Relaxed structures: Bi2MoO6

In Bi2MoO6, one Mo atom in 4 was replaced by V or Nb. All runs used one cell of 36 atoms, in which the atoms and the lattice relaxed.

Bi2MoO6 (P42/mnm), relaxed in r2SCAN:
{"group": "P4_2/mnm", "cell": {"a": 5.033, "c": 10.281}, "sites": [["Bi", "4e", 0, 0, 0.3354], ["Mo", "2a", 0, 0, 0], ["O", "4f", 0.2255, 0.7745, 0.5], ["O", "8j", 0.1811, 0.8189, 0.1384]]}

Bi2MoO6 (P42/mnm), relaxed in PBEsol:
{"group": "P4_2/mnm", "cell": {"a": 5.035, "c": 10.214}, "sites": [["Bi", "4e", 0, 0, 0.3349], ["Mo", "2a", 0, 0, 0], ["O", "4f", 0.2268, 0.7732, 0.5], ["O", "8j", 0.1811, 0.8189, 0.1395]]}

Bi2MoO6 (P42/mnm), relaxed in r2SCAN+rVV10:
{"group": "P4_2/mnm", "cell": {"a": 5.011, "c": 10.276}, "sites": [["Bi", "4e", 0, 0, 0.3353], ["Mo", "2a", 0, 0, 0], ["O", "4f", 0.2248, 0.7752, 0.5], ["O", "8j", 0.1814, 0.8186, 0.1385]]}

V substituting for Mo in Bi2MoO6 (P42/mnm), 1 in 4, relaxed in r2SCAN:
{"group": "Immm", "cell": {"a": 7.088, "b": 7.107, "c": 20.338}, "sites": [["Bi", "4i", 0, 0, 0.1622], ["Bi", "4i", 0, 0, 0.3302], ["Bi", "4j", 0, 0.5, 0.0804], ["Bi", "4j", 0, 0.5, 0.4176], ["Mo", "2c", 0, 0, 0.5], ["Mo", "4j", 0, 0.5, 0.249], ["O", "4g", 0, 0.2787, 0], ["O", "4h", 0, 0.275, 0.5], ["O", "8l", 0, 0.3183, 0.1786], ["O", "8l", 0, 0.3188, 0.3201], ["O", "8m", 0.1794, 0, 0.0677], ["O", "8m", 0.1815, 0, 0.4301], ["O", "8m", 0.2281, 0, 0.2501], ["V", "2a", 0, 0, 0]]}

V substituting for Mo in Bi2MoO6 (P42/mnm), 1 in 4, relaxed in PBEsol:
{"group": "Immm", "cell": {"a": 7.087, "b": 7.105, "c": 20.238}, "sites": [["Bi", "4i", 0, 0, 0.1626], ["Bi", "4i", 0, 0, 0.3307], ["Bi", "4j", 0, 0.5, 0.0805], ["Bi", "4j", 0, 0.5, 0.4175], ["Mo", "2c", 0, 0, 0.5], ["Mo", "4j", 0, 0.5, 0.2491], ["O", "4g", 0, 0.2778, 0], ["O", "4h", 0, 0.2737, 0.5], ["O", "8l", 0, 0.3185, 0.1787], ["O", "8l", 0, 0.3188, 0.3208], ["O", "8m", 0.1795, 0, 0.0679], ["O", "8m", 0.1813, 0, 0.4296], ["O", "8m", 0.2284, 0, 0.2499], ["V", "2a", 0, 0, 0]]}

V substituting for Mo in Bi2MoO6 (P42/mnm), 1 in 4, relaxed in r2SCAN+rVV10:
{"group": "Immm", "cell": {"a": 7.058, "b": 7.076, "c": 20.319}, "sites": [["Bi", "4i", 0, 0, 0.1622], ["Bi", "4i", 0, 0, 0.3304], ["Bi", "4j", 0, 0.5, 0.0805], ["Bi", "4j", 0, 0.5, 0.4176], ["Mo", "2c", 0, 0, 0.5], ["Mo", "4j", 0, 0.5, 0.249], ["O", "4g", 0, 0.2782, 0], ["O", "4h", 0, 0.2755, 0.5], ["O", "8l", 0, 0.3181, 0.1784], ["O", "8l", 0, 0.3185, 0.3201], ["O", "8m", 0.18, 0, 0.0679], ["O", "8m", 0.1818, 0, 0.4299], ["O", "8m", 0.2273, 0, 0.2501], ["V", "2a", 0, 0, 0]]}

Nb substituting for Mo in Bi2MoO6 (P42/mnm), 1 in 4, relaxed in r2SCAN:
{"group": "Immm", "cell": {"a": 7.136, "b": 7.139, "c": 20.475}, "sites": [["Bi", "4i", 0, 0, 0.1668], ["Bi", "4i", 0, 0, 0.3323], ["Bi", "4j", 0, 0.5, 0.0809], ["Bi", "4j", 0, 0.5, 0.4162], ["Mo", "2c", 0, 0, 0.5], ["Mo", "4j", 0, 0.5, 0.2492], ["Nb", "2a", 0, 0, 0], ["O", "4g", 0, 0.2879, 0], ["O", "4h", 0, 0.2715, 0.5], ["O", "8l", 0, 0.3176, 0.1827], ["O", "8l", 0, 0.3193, 0.3227], ["O", "8m", 0.1812, 0, 0.4301], ["O", "8m", 0.1839, 0, 0.0726], ["O", "8m", 0.2289, 0, 0.2503]]}

Nb substituting for Mo in Bi2MoO6 (P42/mnm), 1 in 4, relaxed in PBEsol:
{"group": "Immm", "cell": {"a": 7.132, "b": 7.137, "c": 20.362}, "sites": [["Bi", "4i", 0, 0, 0.1666], ["Bi", "4i", 0, 0, 0.3323], ["Bi", "4j", 0, 0.5, 0.0836], ["Bi", "4j", 0, 0.5, 0.4186], ["Mo", "2c", 0, 0, 0.5], ["Mo", "4j", 0, 0.5, 0.2508], ["Nb", "2a", 0, 0, 0], ["O", "4e", 0.2145, 0.5, 0.5], ["O", "4f", 0.2277, 0.5, 0], ["O", "8l", 0, 0.181, 0.4298], ["O", "8l", 0, 0.1839, 0.0731], ["O", "8l", 0, 0.2292, 0.2509], ["O", "8m", 0.1809, 0.5, 0.1785], ["O", "8m", 0.1821, 0.5, 0.3191]]}

Nb substituting for Mo in Bi2MoO6 (P42/mnm), 1 in 4, relaxed in r2SCAN+rVV10:
{"group": "Immm", "cell": {"a": 7.107, "b": 7.108, "c": 20.45}, "sites": [["Bi", "4i", 0, 0, 0.1667], ["Bi", "4i", 0, 0, 0.3323], ["Bi", "4j", 0, 0.5, 0.0812], ["Bi", "4j", 0, 0.5, 0.4162], ["Mo", "2c", 0, 0, 0.5], ["Mo", "4j", 0, 0.5, 0.2492], ["Nb", "2a", 0, 0, 0], ["O", "4g", 0, 0.2875, 0], ["O", "4h", 0, 0.2728, 0.5], ["O", "8l", 0, 0.3175, 0.182], ["O", "8l", 0, 0.3189, 0.3222], ["O", "8m", 0.1815, 0, 0.43], ["O", "8m", 0.1843, 0, 0.0728], ["O", "8m", 0.2282, 0, 0.2506]]}
